Relaxed structures: In2Al5

Biaxial strain was applied to In2Al5 in the (100) plane. Positive strain is tensile. The atoms and the rest of the lattice relaxed, so that the only stress is the imposed one.

In2Al5 (C2/m), -1% biaxial strain in the (100) plane, relaxed in LDA (GPAW):
{"group": "C2/m", "cell": {"a": 9.049, "b": 2.936, "c": 9.865, "beta": 95.62}, "sites": [["Al", "2d", 0, 0.5, 0.5], ["Al", "4i", 0.0724, 0, 0.7426], ["Al", "4i", 0.2145, 0, 0.3789], ["In", "4i", 0.1408, 0.5, 0.0956]]}

In2Al5 (C2/m), -0.5% biaxial strain in the (100) plane, relaxed in LDA (GPAW):
{"group": "C2/m", "cell": {"a": 9.003, "b": 2.95, "c": 9.914, "beta": 95.4}, "sites": [["Al", "2d", 0, 0.5, 0.5], ["Al", "4i", 0.0722, 0, 0.7423], ["Al", "4i", 0.2147, 0, 0.3793], ["In", "4i", 0.1408, 0.5, 0.096]]}

In2Al5 (C2/m), +0.5% biaxial strain in the (100) plane, relaxed in LDA (GPAW):
{"group": "C2/m", "cell": {"a": 8.899, "b": 2.98, "c": 10.014, "beta": 95.05}, "sites": [["Al", "2d", 0, 0.5, 0.5], ["Al", "4i", 0.0718, 0, 0.742], ["Al", "4i", 0.215, 0, 0.3796], ["In", "4i", 0.1408, 0.5, 0.096]]}

In2Al5 (C2/m), +1% biaxial strain in the (100) plane, relaxed in LDA (GPAW):
{"group": "C2/m", "cell": {"a": 8.856, "b": 2.995, "c": 10.064, "beta": 94.89}, "sites": [["Al", "2d", 0, 0.5, 0.5], ["Al", "4i", 0.0717, 0, 0.7417], ["Al", "4i", 0.2151, 0, 0.3798], ["In", "4i", 0.1408, 0.5, 0.0962]]}

In2Al5 (C2/m), +1% biaxial strain in the (100) plane, other dimensions held, relaxed in LDA (GPAW):
{"group": "C2/m", "cell": {"a": 8.943, "b": 2.995, "c": 10.064, "beta": 95.18}, "sites": [["Al", "2d", 0, 0.5, 0.5], ["Al", "4i", 0.0718, 0, 0.7412], ["Al", "4i", 0.215, 0, 0.3799], ["In", "4i", 0.1407, 0.5, 0.0967]]}
